LiCrSnO4 (Imma)

The starting structure is Materials Project mp-756864.

VASP relaxed the atoms and the lattice in PBE+U, with PBE PAW potentials (Li_sv, O, Cr_pv, Sn_d), a 520 eV cutoff, Gaussian smearing of 0.05 eV, U = 3.7 eV on Cr d and 5×5×2 k-points along the computed cell's own vectors. r2SCAN was run once at that geometry, with no U, from the same starting spins. Its potential for Cr has the 3p shell in the core. The spins are collinear and spin–orbit coupling is left out, so no moment has an orbital part. An atom's moment is the part within a sphere round it, so the atoms' moments needn't add up to the cell's. In a test, such moments on V to Ni lay typically 0.2 to 0.4 μB from measured ordered moments. In a test, a search of spin orders like the one below ended with antiparallel spins for three in four known antiferromagnets, and with parallel ones for seven in eight ferromagnets.

Computing times, on virtual CPUs of a shared server
Method | k-points | Work | Runs | Total CPU time
PBE+U (VASP) | 5×5×2 | 1 cell of 28 atoms, relaxed | 6 | 2.4 h
r2SCAN (VASP) | 5×5×2 | 1 cell of 28 atoms, fixed geometry | 1 | 79 min
A total includes any relaxation, mostly from another method's geometry, and further runs for band edges, spin states, other properties or references, whose cells and meshes can differ.

The PBE+U formation energy is against the pure elements, each relaxed by the same method but with no U on Cr. It includes the fitted corrections of Wang et al. (2021) that the Materials Project uses: −0.687 eV for each O and −1.999 eV for each Cr. In a test on known compounds, such values lay typically 0.05 eV per atom from measured enthalpies, and over 0.18 in one case of ten. It doesn't show whether the crystal is stable against other compounds.

Property | Method and value
Net spin moment of the 28-atom cell | PBE+U gives 0.00 μB, r2SCAN gives 0.00 μB
Formation energy | PBE+U gives −2.280 eV/atom
Volume | PBE+U gives 11.77 Å³ per atom

In PBE+U the state given has antiparallel spins that cancel, and a gap at the computed k-points. Its spins started with sizes of 4 μB on Cr. The cell was doubled to hold this order. The crystal was first relaxed from a start with parallel spins, and two other patterns of signs were then tried at that geometry. The lower lay 2 meV per atom of Cr below the first state, so it was relaxed in its turn and is the one given. The first had parallel spins, with a net moment of 12.00 μB for this cell. So small a difference leaves the true order open. The relaxation kept the symmetry of the atoms and their starting spins. Any distortions of under 0.02 Å were then averaged out.

The crystal is orthorhombic (Imma). Its 28-atom cell in extended XYZ format, in Å:
28
Lattice="6.046 0 0 -3.023 3.148 4.3295 0 -6.2959 8.659" pbc="T T T"
Li 3.023 -4.722 9.756
Li 0 1.574 3.233
Li 0 -1.574 5.426
Li 3.023 -1.574 7.562
O 0 0.198 6.584
O 3.023 -0.198 2.255
O 0 -2.95 10.734
O 3.023 -3.346 6.404
O 1.412 -4.722 8.551
O 1.611 -1.574 4.222
O 1.611 1.574 4.437
O 1.412 -1.574 8.767
O 3.023 -2.95 10.914
O 0 -3.346 6.584
O 3.023 0.198 6.404
O 0 -0.198 2.075
O 4.435 -1.574 4.222
O 4.634 -4.722 8.551
O -1.412 -1.574 8.767
O -1.611 1.574 4.437
Cr 1.511 -4.722 6.494
Cr 1.511 -1.574 2.165
Cr 4.534 -1.574 2.165
Cr 4.534 -4.722 6.494
Sn 0 0 0
Sn 0 -3.148 8.659
Sn 3.023 -3.148 4.329
Sn 3.023 0 4.329

Spin moments in μB, in the same order of atoms:
PBE+U: 0.00 0.00 0.00 0.00 0.04 0.03 −0.03 −0.04 −0.02 0.02 0.02 −0.02 −0.04 −0.03 0.03 0.04 0.02 −0.02 −0.02 0.02 2.97 −2.97 −2.97 2.97 0.00 0.03 0.00 −0.03
r2SCAN: 0.00 0.00 0.00 0.00 0.02 0.01 −0.01 −0.02 −0.01 0.01 0.01 −0.01 −0.02 −0.01 0.01 0.02 0.01 −0.01 −0.01 0.01 2.91 −2.91 −2.91 2.91 0.00 0.03 0.00 −0.03